Computed properties of Ge4HfSn2SiO16 (P1)

Ge4HfSn2SiO16 was modelled from GeSiO4 (P21; itself made from SiO2 by substitution) by making a 2 + 2 superlattice of Si and Sn (010) planes ({100} on the underlying tetragonal axes), then replacing 50% of the Si by Hf in an ordered pattern.

Structure relaxed by PBEsol in our DFT code. Also run on that structure: the hybrid PBE0 (VASP).

Computing times, on virtual CPUs of a shared Intel Xeon (Granite Rapids) server
Method | k-points | One run
PBEsol (our DFT code) | 4×3×2 | 2.4 min on 2 CPUs
r2SCAN (our DFT code) | 4×3×2 | 1.9 min on 1 CPU
PBE0 (VASP) | 2×2×1 | not given
One run is the wall time to compute the 24-atom cell from scratch, at fixed geometry with those k-points, plus any analysis of its bands, orbitals and charges, which differs between methods.

Property | PBEsol | PBE0
Band gap (eV) | 3.04 | 5.62
Formation energy (eV/atom) | −1.905 | n/a
Volume per atom (Å³) | 16.47 | n/a

In PBEsol the gap is direct in this ordered cell; the valence edge is mainly O p. The machine-learned potential MACE-MPA-0 disagrees on the volume per atom, giving 18.28 Å³.

At 0 K, the machine-learned potential MACE-MPA-0 finds no imaginary vibration in a supercell of 48 atoms.

The crystal is triclinic (P1). Its primitive cell in POSCAR format:
Ge4HfSn2SiO16
1.0
0.0178 -5.1549 0.0283
-7.5649 -0.0056 -0.045
-0.0627 0.0573 -10.1399
O Sn Hf Si Ge
16 2 1 1 4
Direct
0.5229 0.8809 0.9148
0.5321 0.9368 0.4176
0.9654 0.4234 0.5756
0.9991 0.4294 0.0901
0.5859 0.3478 0.9133
0.6067 0.3566 0.3607
0.4154 0.6363 0.6397
0.3889 0.694 0.1337
0.9454 0.8129 0.6253
0.8683 0.8099 0.1087
0.4779 0.092 0.6746
0.4865 0.0484 0.1323
0.0304 0.5606 0.8327
0.0402 0.5971 0.3319
0.0557 0.1715 0.8882
0.0804 0.2035 0.3535
0.4259 0.1236 0.8632
0.5751 0.8657 0.6013
0.4341 0.138 0.3138
0.5647 0.8544 0.0744
0.9226 0.3782 0.9247
0.9284 0.3979 0.4041
0.0816 0.6062 0.6643
0.0663 0.6348 0.1612